Orthorhombic Pd6AuCu2Sn3 from first principles

The starting structure is that of Pd2CuSn (P4/mmm), with 1/3 of the Cu replaced by Au in one ordered arrangement.

How was it computed?
Structure relaxed by r2SCAN in a DFT program. Relaxed separately: the hybrid HSE06 and PBEsol.

Computing times, on virtual CPUs of a shared AMD EPYC server
Method | k-points | One run
r2SCAN | 9×8×3 | 2.3 min on 1 CPU
PBEsol | 9×8×3 | 79 s on 1 CPU
r2SCAN+SOC | 9×8×3 | 2.5 min on 4 CPUs
HSEsol+SOC | 9×8×3 | 6.7 min on 16 CPUs
HSE06 | 9×8×3 | 2.6 min on 12 CPUs
One run is the wall time to compute the 12-atom cell from scratch, at fixed geometry with those k-points, plus any analysis of its bands, orbitals and charges, which differs between methods.

HSE06 tends to make a metal's bands too wide and its moments too large, so a GGA is often nearer to measurement. The density of states is a broadened average over interpolated bands, and can be 20% or more from the value at the Fermi level itself. The k-mesh alone can make changes of about 3% in the density of states, so its trend here is hardly resolved.

Where are the atoms?
The crystal is orthorhombic (Pmmm). Its primitive cell in JSON:
{"lattice_angstrom": [[0.0, -3.8712, 0.0], [0.0, 0.0, 4.0482], [-12.1403, 0.0, 0.0]], "species": ["Cu", "Cu", "Pd", "Pd", "Pd", "Pd", "Pd", "Pd", "Sn", "Sn", "Sn", "Au"], "fractional": [[0.0, 0.5, 0.6628], [0.0, 0.5, 0.3372], [0.5, 0.0, 0.6626], [0.5, 0.5, 0.8242], [0.5, 0.0, 0.3374], [0.5, 0.5, 0.5], [0.5, 0.0, 0.0], [0.5, 0.5, 0.1758], [0.0, 0.0, 0.8259], [0.0, 0.0, 0.5], [0.0, 0.0, 0.1741], [0.0, 0.5, 0.0]]}

What does the calculation predict?
Property | r2SCAN | HSE06 | PBEsol
Formation energy (eV/atom) | −0.352 | −0.511 | −0.395
Volume per atom (Å³) | 15.85 | 15.89 | 15.54
Bulk modulus (GPa) | n/a | n/a | 167
Density of states within 0.4 eV of E_F (states/eV per atom) | 0.43 | 0.35 | 0.43

It has no band gap in r2SCAN. It has none in HSEsol+SOC or HSE06 either.

What is known of its stability?
At 0 K, r2SCAN finds no imaginary vibration at the zone centre, though the machine-learned potential SevenNet-0 finds a vibration that is very soft or unstable.